Relaxed structures: LaVO4

In LaVO4, every V atom was replaced by As, Nb or Ta. Each began in the structure of LaVO4, and the atoms and the lattice relaxed within its symmetry.

LaVO4 (I41/amd), relaxed in r2SCAN+D3(BJ):
{"group": "I4_1/amd", "origin": 2, "cell": {"a": 7.441, "c": 6.534}, "sites": [["La", "4b", 0, 0.25, 0.375], ["O", "16h", 0, 0.0726, 0.7088], ["V", "4a", 0, 0.25, 0.875]]}

LaAsO4 (I41/amd), relaxed in r2SCAN:
{"group": "I4_1/amd", "origin": 2, "cell": {"a": 7.401, "c": 6.567}, "sites": [["As", "4a", 0, 0.25, 0.875], ["La", "4b", 0, 0.25, 0.375], ["O", "16h", 0, 0.0731, 0.7118]]}

LaAsO4 (I41/amd), relaxed in r2SCAN+D3(BJ):
{"group": "I4_1/amd", "origin": 2, "cell": {"a": 7.374, "c": 6.558}, "sites": [["As", "4a", 0, 0.25, 0.875], ["La", "4b", 0, 0.25, 0.375], ["O", "16h", 0, 0.0726, 0.7119]]}

LaNbO4 (I41/amd), relaxed in r2SCAN+D3(BJ):
{"group": "I4_1/amd", "origin": 2, "cell": {"a": 7.566, "c": 6.868}, "sites": [["La", "4b", 0, 0.25, 0.375], ["Nb", "4a", 0, 0.25, 0.875], ["O", "16h", 0, 0.0654, 0.6993]]}

LaTaO4 (I41/amd), relaxed in r2SCAN+D3(BJ):
{"group": "I4_1/amd", "origin": 2, "cell": {"a": 7.572, "c": 6.875}, "sites": [["La", "4b", 0, 0.25, 0.375], ["O", "16h", 0, 0.0645, 0.7005], ["Ta", "4a", 0, 0.25, 0.875]]}

LaAsO4 (I41/amd), held on the lattice of LaVO4, relaxed in r2SCAN:
{"group": "I4_1/amd", "origin": 2, "cell": {"a": 7.467, "c": 6.544}, "sites": [["As", "4a", 0, 0.25, 0.875], ["La", "4b", 0, 0.25, 0.375], ["O", "16h", 0, 0.0742, 0.7112]]}

LaAsO4 (I41/amd), held on the lattice of LaVO4, relaxed in r2SCAN+D3(BJ):
{"group": "I4_1/amd", "origin": 2, "cell": {"a": 7.441, "c": 6.534}, "sites": [["As", "4a", 0, 0.25, 0.875], ["La", "4b", 0, 0.25, 0.375], ["O", "16h", 0, 0.0737, 0.7113]]}
